Trigonal La2SiBr2 from first principles

The starting structure is a calculated one, made by putting other elements into a structure from the Materials Project or the Crystallography Open Database and relaxing it with the learned potential PET-OMat.

Structure relaxed by rev-vdW-DF2 in the program VASP. Also run on that structure: G0W0@HSE06 (VASP) and LDA+SOC (GPAW).

Computing times, on virtual CPUs of a shared AMD EPYC server
Method | k-points | One run
rev-vdW-DF2 (VASP) | 7×7×3 | not given
LDA+SOC (GPAW) | 7×7×3 | 3.1 min on 2 CPUs
r2SCAN+D3(BJ) (VASP) | 7×7×3 | not given
MVS (VASP) | 7×7×3 | not given
HSE12s (VASP) | 4×4×2 | not given
HSE06+D3(BJ) (VASP) | 4×4×2 | not given
G0W0@HSE06 (VASP) | 4×4×2 | not given
evGW0@r2SCAN (VASP) | 4×4×2 | not given
RPA@r2SCAN (VASP) | n/a | not given
One run is the wall time to compute the 5-atom cell from scratch, at fixed geometry with those k-points, plus any analysis of its bands, orbitals and charges, which differs between methods. Semilocal runs correct the energies, forces and stresses of HSE06+D3(BJ) (VASP) for a coarse k-mesh, and a single run's time leaves them out. The RPA's time for a cell covers about twenty starts of its program, on the primitive cell and several k-meshes, which count as one run.

The G0W0@HSE06 gap is rough, as its basis and k-mesh aren't fully converged. The formation energy's elemental references include the Br2 molecule.

The crystal is trigonal (P-3m1). Its primitive cell in extended XYZ format, in Å:
5
Lattice="4.3854 0 0 -2.1927 3.7978 0 0 0 9.8903" pbc="T T T"
Si 0 0 0
Br 0 2.532 6.426
Br 2.193 1.266 3.464
La 0 2.532 1.7
La 2.193 1.266 8.19

La has 3 Br at 3.09 and 3 Si at 3.05 Å.

At 0 K, rev-vdW-DF2 finds no imaginary vibration at the zone centre. The RPA's numerical error is about 5 meV per atom in a crystal with a clear gap and 15 in one without, or at times three times that, so it doesn't resolve smaller differences. In RPA@r2SCAN (VASP), at the rev-vdW-DF2 geometry and so with some strain energy, this crystal's formation energy from the elements is −1.604 eV/atom.

Band gap (eV): rev-vdW-DF2 gives 0.26, G0W0@HSE06 gives 0.71, LDA+SOC gives 0.17
Formation energy (eV/atom): rev-vdW-DF2 gives −1.589
Volume per atom (Å³): rev-vdW-DF2 gives 32.94
Bulk modulus (GPa): rev-vdW-DF2 gives 26
Shear modulus (GPa): rev-vdW-DF2 gives 14
Highest TO phonon at Γ (cm⁻¹): rev-vdW-DF2 gives 277

The rev-vdW-DF2 gap is so narrow that the bands may be crossed or inverted. The self-consistent evGW0@r2SCAN in the program VASP gives a band gap of 0.62 eV. The machine-learned potential PET-OMAD-S+D3(BJ) disagrees on the volume per atom, giving 30.04 Å³.